ScInN2 (Pmm2)

The starting structure is that of ScN (Fm-3m), with 1/2 of the Sc replaced by In in one ordered arrangement.

We optimised the atoms and lattice with plane-wave PBEsol in VASP, keeping the symmetry. We then ran SCAN (VASP) on the result. For comparison we relaxed it with the machine-learned potential MACE-MPA-0.

Computing times, on virtual CPUs of a shared server
Method | k-points | One run
PBEsol (VASP) | 8×6×3 | 3.5 min on 1 CPU
SCAN (VASP) | 8×6×3 | 13 min on 1 CPU
MACE-MPA-0 | n/a | under 1 s on 1 CPU
One run is the wall time to compute the 12-atom cell from scratch, at fixed geometry with those k-points, plus any analysis of its bands, orbitals and charges, which differs between methods.

Property | PBEsol | MACE-MPA-0 | SCAN
Band gap (eV) | 1.35 | n/a | 1.80
Formation energy (eV/atom) | −0.929 | −0.821 | n/a
Volume per atom (Å³) | 11.91 | 12.21 | n/a
Bulk modulus (GPa) | n/a | 169 | n/a
Harmonic-mean electron mass (m_e) | 0.302 | n/a | 0.288

In PBEsol the gap is nearly direct; the valence edge is mainly N p; the conduction edge is mainly Sc d and In s.

At 0 K, MACE-MPA-0 finds no imaginary vibration in a supercell of 48 atoms.

The crystal is orthorhombic, Pmm2 (No. 25), with a = 3.238 Å, b = 4.586 Å, c = 9.624 Å. Its sites are N 1b (0, 1/2, 0.999), 1c (1/2, 0, 0.836), 1b (0, 1/2, 0.670), 1c (1/2, 0, 0.496), 1b (0, 1/2, 0.322), 1c (1/2, 0, 0.177); Sc 1d (1/2, 1/2, 0.834), 1a (0, 0, 0.332), 1d (1/2, 1/2, 0.167); In 1a (0, 0, 0.004), 1a (0, 0, 0.667), 1d (1/2, 1/2, 0.496). Sc has 6 N at 2.20 to 2.30 Å; In has 6 N at 2.29 to 2.33 Å.